Relaxed structures: Y2ScInN4

Hydrostatic pressure was applied to Y2ScInN4. The atoms and the lattice relaxed at each pressure.

Y2ScInN4 (Cmmm), at 2.5 GPa, relaxed in r2SCAN (VASP):
{"group": "Cmmm", "cell": {"a": 6.671, "b": 9.483, "c": 3.358}, "sites": [["In", "2b", 0, 0.5, 0], ["N", "4h", 0.2433, 0, 0.5], ["N", "4i", 0, 0.2392, 0], ["Sc", "2a", 0, 0, 0], ["Y", "4f", 0.25, 0.25, 0.5]]}

Y2ScInN4 (Cmmm), at 2.5 GPa, relaxed in PBEsol (Quantum ESPRESSO):
{"group": "Cmmm", "cell": {"a": 6.617, "b": 9.427, "c": 3.336}, "sites": [["In", "2b", 0, 0.5, 0], ["N", "4h", 0.2419, 0, 0.5], ["N", "4i", 0, 0.2377, 0], ["Sc", "2a", 0, 0, 0], ["Y", "4f", 0.25, 0.25, 0.5]]}

Y2ScInN4 (Cmmm), at 5 GPa, relaxed in r2SCAN (VASP):
{"group": "Cmmm", "cell": {"a": 6.642, "b": 9.441, "c": 3.344}, "sites": [["In", "2b", 0, 0.5, 0], ["N", "4h", 0.2432, 0, 0.5], ["N", "4i", 0, 0.2394, 0], ["Sc", "2a", 0, 0, 0], ["Y", "4f", 0.25, 0.25, 0.5]]}

Y2ScInN4 (Cmmm), at 5 GPa, relaxed in PBEsol (Quantum ESPRESSO):
{"group": "Cmmm", "cell": {"a": 6.589, "b": 9.384, "c": 3.322}, "sites": [["In", "2b", 0, 0.5, 0], ["N", "4h", 0.2417, 0, 0.5], ["N", "4i", 0, 0.2379, 0], ["Sc", "2a", 0, 0, 0], ["Y", "4f", 0.25, 0.25, 0.5]]}

Y2ScInN4 (Cmmm), at 7.5 GPa, relaxed in r2SCAN (VASP):
{"group": "Cmmm", "cell": {"a": 6.615, "b": 9.401, "c": 3.331}, "sites": [["In", "2b", 0, 0.5, 0], ["N", "4h", 0.243, 0, 0.5], ["N", "4i", 0, 0.2396, 0], ["Sc", "2a", 0, 0, 0], ["Y", "4f", 0.25, 0.25, 0.5]]}

Y2ScInN4 (Cmmm), at 7.5 GPa, relaxed in PBEsol (Quantum ESPRESSO):
{"group": "Cmmm", "cell": {"a": 6.562, "b": 9.344, "c": 3.309}, "sites": [["In", "2b", 0, 0.5, 0], ["N", "4h", 0.2416, 0, 0.5], ["N", "4i", 0, 0.2381, 0], ["Sc", "2a", 0, 0, 0], ["Y", "4f", 0.25, 0.25, 0.5]]}
